Relaxed structures: In3Ga2AlN6

Hydrostatic pressure was applied to In3Ga2AlN6. The atoms and the lattice relaxed at each pressure.

In3Ga2AlN6 (Cm), relaxed in rev-vdW-DF2 (CP2K):
{"group": "Cm", "cell": {"a": 12.455, "b": 3.37, "c": 8.096, "beta": 105.12}, "sites": [["Al", "2a", 0.4466, 0, 0.8989], ["Ga", "2a", 0.1103, 0, 0.2078], ["Ga", "2a", 0.2199, 0.5, 0.9488], ["In", "2a", 0.0559, 0, 0.6202], ["In", "2a", 0.2768, 0.5, 0.5625], ["In", "2a", 0.3901, 0, 0.2662], ["N", "2a", 0.022, 0.5, 0.1357], ["N", "2a", 0.0679, 0.5, 0.7905], ["N", "2a", 0.1721, 0, 0.462], ["N", "2a", 0.2285, 0, 0.0827], ["N", "2a", 0.3569, 0.5, 0.8452], ["N", "2a", 0.4029, 0.5, 0.4295]]}

In3Ga2AlN6 (Cm), at 4 GPa, relaxed in PBE (VASP):
{"group": "Cm", "cell": {"a": 12.327, "b": 3.339, "c": 8.015, "beta": 105.02}, "sites": [["Al", "2a", 0.4467, 0, 0.8991], ["Ga", "2a", 0.1109, 0, 0.2093], ["Ga", "2a", 0.2204, 0.5, 0.9478], ["In", "2a", 0.0549, 0, 0.6198], ["In", "2a", 0.2764, 0.5, 0.563], ["In", "2a", 0.3898, 0, 0.2658], ["N", "2a", 0.0227, 0.5, 0.1371], ["N", "2a", 0.0683, 0.5, 0.7899], ["N", "2a", 0.172, 0, 0.4627], ["N", "2a", 0.2286, 0, 0.0819], ["N", "2a", 0.3568, 0.5, 0.8446], ["N", "2a", 0.4023, 0.5, 0.429]]}

In3Ga2AlN6 (Cm), at 4 GPa, relaxed in rev-vdW-DF2 (CP2K):
{"group": "Cm", "cell": {"a": 12.344, "b": 3.339, "c": 8.034, "beta": 105.13}, "sites": [["Al", "2a", 0.4463, 0, 0.8987], ["Ga", "2a", 0.1103, 0, 0.2075], ["Ga", "2a", 0.2202, 0.5, 0.9488], ["In", "2a", 0.0561, 0, 0.6203], ["In", "2a", 0.2767, 0.5, 0.5633], ["In", "2a", 0.3903, 0, 0.2661], ["N", "2a", 0.0222, 0.5, 0.1355], ["N", "2a", 0.0679, 0.5, 0.7909], ["N", "2a", 0.1718, 0, 0.4613], ["N", "2a", 0.2287, 0, 0.0825], ["N", "2a", 0.3568, 0.5, 0.8454], ["N", "2a", 0.4028, 0.5, 0.4298]]}

In3Ga2AlN6 (Cm), at 8 GPa, relaxed in PBE (VASP):
{"group": "Cm", "cell": {"a": 12.228, "b": 3.312, "c": 7.957, "beta": 105.02}, "sites": [["Al", "2a", 0.4465, 0, 0.899], ["Ga", "2a", 0.111, 0, 0.2092], ["Ga", "2a", 0.2205, 0.5, 0.9477], ["In", "2a", 0.055, 0, 0.6198], ["In", "2a", 0.2765, 0.5, 0.5638], ["In", "2a", 0.3899, 0, 0.2655], ["N", "2a", 0.0229, 0.5, 0.137], ["N", "2a", 0.0683, 0.5, 0.7901], ["N", "2a", 0.1719, 0, 0.4623], ["N", "2a", 0.2286, 0, 0.0816], ["N", "2a", 0.3568, 0.5, 0.845], ["N", "2a", 0.4021, 0.5, 0.4291]]}

In3Ga2AlN6 (Cm), at 8 GPa, relaxed in rev-vdW-DF2 (CP2K):
{"group": "Cm", "cell": {"a": 12.245, "b": 3.311, "c": 7.979, "beta": 105.15}, "sites": [["Al", "2a", 0.446, 0, 0.8985], ["Ga", "2a", 0.1105, 0, 0.2074], ["Ga", "2a", 0.2203, 0.5, 0.9488], ["In", "2a", 0.0562, 0, 0.6204], ["In", "2a", 0.2768, 0.5, 0.5641], ["In", "2a", 0.3905, 0, 0.2658], ["N", "2a", 0.0224, 0.5, 0.1353], ["N", "2a", 0.0677, 0.5, 0.7911], ["N", "2a", 0.1716, 0, 0.4608], ["N", "2a", 0.2287, 0, 0.0822], ["N", "2a", 0.3567, 0.5, 0.8457], ["N", "2a", 0.4026, 0.5, 0.4299]]}

In3Ga2AlN6 (Cm), at 12 GPa, relaxed in PBE (VASP):
{"group": "Cm", "cell": {"a": 12.138, "b": 3.286, "c": 7.906, "beta": 105.02}, "sites": [["Al", "2a", 0.4463, 0, 0.8989], ["Ga", "2a", 0.1111, 0, 0.2091], ["Ga", "2a", 0.2206, 0.5, 0.9477], ["In", "2a", 0.0551, 0, 0.6198], ["In", "2a", 0.2765, 0.5, 0.5645], ["In", "2a", 0.39, 0, 0.2652], ["N", "2a", 0.0231, 0.5, 0.1369], ["N", "2a", 0.0682, 0.5, 0.7903], ["N", "2a", 0.1718, 0, 0.4618], ["N", "2a", 0.2286, 0, 0.0814], ["N", "2a", 0.3567, 0.5, 0.8453], ["N", "2a", 0.4019, 0.5, 0.4292]]}

In3Ga2AlN6 (Cm), at 12 GPa, relaxed in rev-vdW-DF2 (CP2K):
{"group": "Cm", "cell": {"a": 12.155, "b": 3.286, "c": 7.93, "beta": 105.17}, "sites": [["Al", "2a", 0.4457, 0, 0.8984], ["Ga", "2a", 0.1107, 0, 0.2073], ["Ga", "2a", 0.2203, 0.5, 0.9487], ["In", "2a", 0.0563, 0, 0.6204], ["In", "2a", 0.2768, 0.5, 0.5648], ["In", "2a", 0.3908, 0, 0.2655], ["N", "2a", 0.0226, 0.5, 0.1351], ["N", "2a", 0.0675, 0.5, 0.7914], ["N", "2a", 0.1714, 0, 0.4603], ["N", "2a", 0.2288, 0, 0.082], ["N", "2a", 0.3566, 0.5, 0.846], ["N", "2a", 0.4024, 0.5, 0.43]]}
